Relaxed structures: W2Se3Te

The Se and Te atoms of W2Se3Te were arranged in different patterns on the sites that they share. All patterns used one cell of 12 atoms with 8 of these sites, and the atoms and the lattice relaxed.

W2Se3Te (P3m1), P3m1 order with 6% unlike pairs, relaxed in PBE+D3(BJ) (VASP):
{"group": "P3m1", "cell": {"a": 3.333, "c": 13.028}, "sites": [["Se", "1a", 0, 0, 0.6127], ["Se", "1c", "2/3", "1/3", 0.1259], ["Se", "1c", "2/3", "1/3", 0.3819], ["Te", "1a", 0, 0, 0.8861], ["W", "1a", 0, 0, 0.2538], ["W", "1c", "2/3", "1/3", 0.7396]]}

W2Se3Te (P-3m1), P-3m1 order with 24% unlike pairs, relaxed in PBE+D3(BJ) (VASP):
{"group": "P-3m1", "cell": {"a": 3.333, "c": 26.069}, "sites": [["Se", "2d", "1/3", "2/3", 0.4424], ["Se", "2d", "1/3", "2/3", 0.8141], ["Se", "2d", "1/3", "2/3", 0.942], ["Te", "2d", "1/3", "2/3", 0.3058], ["W", "2d", "1/3", "2/3", 0.1219], ["W", "2d", "1/3", "2/3", 0.6211]]}

W2Se3Te (P3m1), P3m1 order with 24% unlike pairs, relaxed in PBE+D3(BJ) (VASP):
{"group": "P3m1", "cell": {"a": 3.333, "c": 13.028}, "sites": [["Se", "1a", 0, 0, 0.8905], ["Se", "1b", "1/3", "2/3", 0.1214], ["Se", "1b", "1/3", "2/3", 0.3773], ["Te", "1a", 0, 0, 0.6171], ["W", "1a", 0, 0, 0.2494], ["W", "1b", "1/3", "2/3", 0.7637]]}

W2Se3Te (P-3m1), P-3m1 order with 6% unlike pairs, relaxed in PBE+D3(BJ) (VASP):
{"group": "P-3m1", "cell": {"a": 3.333, "c": 26.079}, "sites": [["Se", "2d", "1/3", "2/3", 0.0579], ["Se", "2d", "1/3", "2/3", 0.1858], ["Se", "2d", "1/3", "2/3", 0.6988], ["Te", "2d", "1/3", "2/3", 0.5622], ["W", "2d", "1/3", "2/3", 0.3647], ["W", "2d", "1/3", "2/3", 0.8782]]}
